Crystal record: Zn2PbSe4 (I-4)

This crystal was built from Zn2SnSe4 (I-4) by replacing Sn by Pb.

Method
VASP relaxed the cell in r2SCAN, with PBE PAW potentials (Zn, Se, Pb_d), a 500 eV cutoff, Gaussian smearing of 0.1 eV. That geometry also served for G0W0@HSE06 (VASP). A copy was also relaxed with PBEsol (VASP).

Computing times, on virtual CPUs of a shared Intel Xeon server
Method | k-points | One run
r2SCAN (VASP) | 9×9×9 | not given
r2SCAN (GPAW) | 9×9×9 | 10 min on 8 CPUs
PBEsol (VASP) | 9×9×9 | not given
OFR2 (VASP) | 9×9×9 | not given
mBJ (VASP) | 9×9×9 | not given
PBE0 (VASP) | 5×5×5 | not given
HSE06 (VASP) | 5×5×5 | not given
G0W0@HSE06 (VASP) | 3×3×3 | not given
evGW@r2SCAN (VASP) | 3×3×3 | not given
One run is the wall time to compute the 7-atom cell from scratch, at fixed geometry with those k-points, plus any analysis of its bands, orbitals and charges, which differs between methods.

The G0W0@HSE06 gap is rough, as its basis and k-mesh aren't fully converged. Spin-orbit coupling is left out of the properties listed below, though the crystal holds Pb.

Structure
The crystal is tetragonal (I-4). Its primitive cell in extended XYZ format, in Å:
7
Lattice="-2.8533 2.8533 5.6798 2.8533 -2.8533 5.6798 2.8533 2.8533 -5.6798" pbc="T T T"
Zn 0 0 0
Zn 2.853 0 2.84
Se -1.444 1.579 4.102
Se 1.579 1.444 7.258
Se 4.297 1.275 -1.578
Se 1.275 1.41 1.578
Pb 0 0 5.68

Properties
Band gap (eV): r2SCAN gives 0.37, G0W0@HSE06 gives 1.08, PBEsol gives 0.00
Formation energy (eV/atom): r2SCAN gives −0.533, PBEsol gives −0.379
Volume per atom (Å³): r2SCAN gives 26.42, PBEsol gives 25.46
Harmonic-mean electron mass (m_e): r2SCAN gives 0.083
Harmonic-mean hole mass (m_e): r2SCAN gives 0.17

In r2SCAN the gap is direct; the valence edge is mainly Se p; the conduction edge is mainly Se p and Pb s. evGW@r2SCAN tends to overestimate gaps. The self-consistent evGW@r2SCAN in the program VASP gives a band gap of 0.88 eV. PBE0 typically makes a semiconductor's gap 0.5 eV too wide. The hybrid PBE0 in the program VASP disagrees on the band gap, giving 1.43 eV.

Stability
At 0 K, the machine-learned potential MACE-MPA-0 finds no imaginary vibration in a supercell of 56 atoms.